Relaxed structures: Kr

The crystal structure of Kr was changed from hcp to fcc, bcc or C2/m. The composition was held, and the atoms and the lattice relaxed within each structure's symmetry.

Kr (P63/mmc), relaxed in HSE06+D3 (VASP):
{"group": "P6_3/mmc", "cell": {"a": 4.284, "c": 6.997}, "sites": [["Kr", "2c", "1/3", "2/3", 0.25]]}

Kr (P63/mmc), relaxed in rVV10 (Quantum ESPRESSO):
{"group": "P6_3/mmc", "cell": {"a": 3.901, "c": 6.37}, "sites": [["Kr", "2c", "1/3", "2/3", 0.25]]}

Kr (P63/mmc), relaxed in r2SCAN+D3(BJ)-ATM+SOC (our DFT code):
{"group": "P6_3/mmc", "cell": {"a": 4.041, "c": 6.596}, "sites": [["Kr", "2c", "1/3", "2/3", 0.25]]}

Kr (Fm-3m), relaxed in rVV10 (Quantum ESPRESSO):
{"group": "Fm-3m", "cell": {"a": 5.512}, "sites": [["Kr", "4a", 0, 0, 0]]}

Kr (Fm-3m), relaxed in r2SCAN+D3(BJ)-ATM+SOC (our DFT code):
{"group": "Fm-3m", "cell": {"a": 5.713}, "sites": [["Kr", "4a", 0, 0, 0]]}

Kr (Im-3m), relaxed in PBEsol+D3(BJ) (GPAW):
{"group": "Im-3m", "cell": {"a": 4.541}, "sites": [["Kr", "2a", 0, 0, 0]]}

Kr (Im-3m), relaxed in r2SCAN+D3(BJ)-ATM+SOC (our DFT code):
{"group": "Im-3m", "cell": {"a": 4.568}, "sites": [["Kr", "2a", 0, 0, 0]]}

Kr (R-3m), relaxed in rVV10 (Quantum ESPRESSO) (doubtful: two programs disagree under rVV10):
{"group": "R-3m", "cell": {"a": 3.901, "c": 28.642}, "sites": [["Kr", "3a", 0, 0, 0], ["Kr", "6c", 0, 0, 0.2222]]}

Kr (R-3m), relaxed in r2SCAN+D3(BJ)-ATM+SOC (our DFT code):
{"group": "R-3m", "cell": {"a": 4.041, "c": 29.691}, "sites": [["Kr", "3a", 0, 0, 0], ["Kr", "6c", 0, 0, 0.2222]]}
